Orthorhombic Sc2ZrZnCu2Al3 from first principles

This crystal was derived from Sc2ZrPdCu2Al3 (Amm2) by replacing Pd by Zn.

We optimised the atoms and lattice with plane-wave r2SCAN, keeping the symmetry. For comparison we relaxed it with the hybrid HSE06.

Computing times, on virtual CPUs of a shared AMD EPYC server
Method | k-points | One run
r2SCAN | 9×6×6 | 68 s on 1 CPU
r2SCAN+SOC | 9×6×6 | 2.2 min on 2 CPUs
HSE06 | 9×6×6 | 2.4 min on 8 CPUs
One run is the wall time to compute the 9-atom cell from scratch, at fixed geometry with those k-points, plus any analysis of its bands, orbitals and charges, which differs between methods.

The resistivity is only the part that phonons cause in a perfect, ordered crystal, by the Boltzmann equation with harmonic phonons and no thermal expansion. In tests, half of 74 compounds measured 1.1 to 2 times r2SCAN's value, or 1.2 to 2.1 times PBEsol's, in part from their defects. A quarter measured more, carbides often several times as much, and a few about a third less than was computed. With a mean free path under about 3 nm a real metal's resistivity begins to saturate. That is left out, and may be why PBEsol puts titanium's and vanadium's about 25% high. Vanadium's is 60% high in r2SCAN, which makes its coupling too strong. The mean over directions is the inverse of the mean conductivity, and is near a polycrystal's value. HSE06 tends to make a metal's bands too wide and its moments too large, so a GGA is often nearer to measurement.

{"space_group": "Amm2 (No. 38)", "abc_angstrom": [3.958, 11.602, 6.627], "angles": [90, 90, 90], "sites": [["Al", "2b", 0.5, 0, 0.0449], ["Al", "4e", 0.5, 0.3759, 0.1643], ["Sc", "4d", 0, 0.2108, 0.0037], ["Cu", "4e", 0.5, 0.1675, 0.2918], ["Zr", "2a", 0, 0, 0.3713], ["Zn", "2a", 0, 0, 0.7957]]}

Property | Method and value
Formation energy (eV/atom) | r2SCAN gives −0.455, HSE06 gives −0.430
Volume per atom (Å³) | r2SCAN gives 16.91, HSE06 gives 17.15
Resistivity from phonons at 300 K (mean over directions), in μΩ cm | r2SCAN gives 94.7

It has no band gap in r2SCAN, and the states at the Fermi level are mainly Sc d and Zr d. It has none in HSE06 either.

At 0 K, r2SCAN finds no imaginary vibration in a supercell of 144 atoms.